Orthorhombic BC2As from first principles

BC2As was modelled from BC2N (Pmm2) by replacing N by As.

Quantum ESPRESSO relaxed the cell in PBEsol, with GBRV 1.5 ultrasoft PBEsol pseudopotentials, cutoffs of 40 Ry for the orbitals and 320 Ry for the density, and Gaussian smearing of 0.1 eV.

Computing times, on virtual CPUs of a shared server
Method | k-points | One run
PBEsol (Quantum ESPRESSO) | 12×12×9 | 73 s on 1 CPU
MS2 (VASP) | 12×12×9 | not given
One run is the wall time to compute the 4-atom cell from scratch, at fixed geometry with those k-points, plus any analysis of its bands, orbitals and charges, which differs between methods.

The density of states is a broadened average over interpolated bands, and can be 20% or more from the value at the Fermi level itself. The formation energy's elemental references include diamond-cubic C. The hardness isn't simulated, but is estimated as 0.151 times the shear modulus, by Teter's empirical rule. In tests on known covalent crystals, that was typically within 20% of the measured hardness, and at times 50% off. It leaves out the hardening of real samples by alloying, dopants and other defects.

The crystal is orthorhombic (Pmm2). Its primitive cell in fractional coordinates:
a, b, c = 2.93, 2.941, 4.263 Å; α, β, γ = 90°, 90°, 90°
B 0 0.5 0.9297
C 0 0 0.1225
C 0.5 0 0.3262
As 0.5 0.5 0.6206

Property | PBEsol
Formation energy (eV/atom) | 0.622
Volume per atom (Å³) | 9.18
Bulk modulus (GPa) | 230
Vickers hardness estimate (GPa) | 31.1
Density of states at E_F (states/eV per atom) | 0.02
Shear modulus (GPa) | 206
Debye temperature from elasticity (K) | 1007
Highest phonon at Γ (cm⁻¹) | 964

It has no band gap in PBEsol. The machine-learned potential SevenNet-l3i5 has no result, as it relaxes the crystal to another structure.

At 0 K, PBEsol finds no imaginary vibration at the zone centre. In PBEsol it is unstable against its elements.